Relaxed structures: MoTe2

In MoTe2, one Mo atom in 8 was replaced by Cu, Ag or Sn. All runs used one cell of 24 atoms, in which the atoms and the lattice relaxed.

Cu substituting for Mo in MoTe2 (P63/mmc), 1 in 8, spin-polarized, relaxed in r2SCAN+rVV10:
{"group": "P-6m2", "cell": {"a": 7.128, "c": 14.114}, "sites": [["Cu", "1a", 0, 0, 0], ["Mo", "1f", "2/3", "1/3", 0.5], ["Mo", "3j", 0.5038, 0.0077, 0], ["Mo", "3k", 0.1668, 0.3335, 0.5], ["Te", "2g", 0, 0, 0.3735], ["Te", "2i", "2/3", "1/3", 0.129], ["Te", "6n", 0, 0.5, 0.3734], ["Te", "6n", 0.1678, 0.3357, 0.1247]]}

Cu substituting for Mo in MoTe2 (P63/mmc), 1 in 8, spin-polarized, relaxed in rVV10 (doubtful):
{"group": "P-6m2", "cell": {"a": 7.258, "c": 14.115}, "sites": [["Cu", "1a", 0, 0, 0], ["Mo", "1f", "2/3", "1/3", 0.5], ["Mo", "3j", 0.5063, 0.0126, 0], ["Mo", "3k", 0.1666, 0.3333, 0.5], ["Te", "2g", 0, 0, 0.3714], ["Te", "2i", "2/3", "1/3", 0.1328], ["Te", "6n", 0.0001, 0.5001, 0.3715], ["Te", "6n", 0.1683, 0.3366, 0.1255]]}

Ag substituting for Mo in MoTe2 (P63/mmc), 1 in 8, spin-polarized, relaxed in r2SCAN+rVV10:
24
Lattice="7.1155 -0.025 -0.001 -3.5794 6.1497 0.001 -0.0021 0.0012 14.4628" pbc="T T T"
Te 2.022 0.871 1.435
Te 5.249 1.129 1.828
Te -0.168 4.097 1.829
Te 3.468 4.119 2.013
Mo 3.268 1.794 3.629
Ag 0.285 1.874 3.629
Mo 1.526 5.241 3.63
Mo -1.733 5.48 3.63
Te 3.468 4.119 5.246
Te 5.249 1.129 5.43
Te -0.167 4.097 5.431
Te 2.022 0.871 5.824
Te -0.008 2.043 9.073
Te 3.553 2.044 9.077
Te -1.807 5.108 9.078
Te 1.749 5.112 9.052
Mo 1.775 1.014 10.861
Mo 5.328 0.998 10.86
Mo -0.015 4.094 10.861
Mo 3.517 4.091 10.861
Te -0.007 2.043 12.65
Te 3.554 2.043 12.645
Te -1.807 5.108 12.646
Te 1.749 5.112 12.67

Ag substituting for Mo in MoTe2 (P63/mmc), 1 in 8, spin-polarized, relaxed in rVV10:
24
Lattice="7.2278 -0.0316 -0.0009 -3.6412 6.2436 0.0009 -0.0019 0.0011 14.4996" pbc="T T T"
Te 2.037 0.891 1.388
Te 5.322 1.127 1.813
Te -0.166 4.172 1.814
Te 3.526 4.173 1.98
Mo 3.302 1.813 3.638
Ag 0.283 1.904 3.639
Mo 1.585 5.294 3.639
Mo -1.77 5.578 3.639
Te 3.527 4.173 5.297
Te 5.322 1.127 5.463
Te -0.165 4.172 5.464
Te 2.038 0.891 5.889
Te 1.772 5.185 9.043
Te -0.01 2.073 9.069
Te 3.61 2.072 9.076
Te -1.84 5.183 9.076
Mo 1.801 1.027 10.889
Mo 5.411 1.005 10.888
Mo -0.016 4.156 10.889
Mo 3.565 4.151 10.888
Te -0.01 2.073 12.709
Te 3.61 2.072 12.701
Te -1.84 5.182 12.702
Te 1.773 5.185 12.735

Sn substituting for Mo in MoTe2 (P63/mmc), 1 in 8, spin-polarized, relaxed in r2SCAN+rVV10:
{"group": "Amm2", "cell": {"a": 14.513, "b": 7.174, "c": 12.266}, "sites": [["Mo", "2a", 0, 0, 0.3308], ["Mo", "2a", 0, 0, 0.833], ["Mo", "2b", 0.5, 0, 0.1578], ["Mo", "4d", 0, 0.2495, 0.083], ["Mo", "4e", 0.5, 0.2076, 0.9042], ["Sn", "2b", 0.5, 0, 0.698], ["Te", "4c", 0.1231, 0, 0.6657], ["Te", "4c", 0.1243, 0, 0.1647], ["Te", "4c", 0.343, 0, 0.8631], ["Te", "4c", 0.3857, 0, 0.3338], ["Te", "8f", 0.1224, 0.2479, 0.4154], ["Te", "8f", 0.3753, 0.2442, 0.0726]]}

Sn substituting for Mo in MoTe2 (P63/mmc), 1 in 8, spin-polarized, relaxed in rVV10:
{"group": "Amm2", "cell": {"a": 14.557, "b": 7.281, "c": 12.524}, "sites": [["Mo", "2a", 0, 0, 0.331], ["Mo", "2a", 0, 0, 0.8336], ["Mo", "2b", 0.5, 0, 0.1518], ["Mo", "4d", 0, 0.2494, 0.0837], ["Mo", "4e", 0.5, 0.204, 0.9062], ["Sn", "2b", 0.5, 0, 0.6985], ["Te", "4c", 0.1247, 0, 0.6665], ["Te", "4c", 0.1261, 0, 0.1655], ["Te", "4c", 0.3401, 0, 0.8635], ["Te", "4c", 0.3859, 0, 0.3315], ["Te", "8f", 0.1238, 0.2474, 0.4162], ["Te", "8f", 0.3725, 0.2446, 0.0717]]}
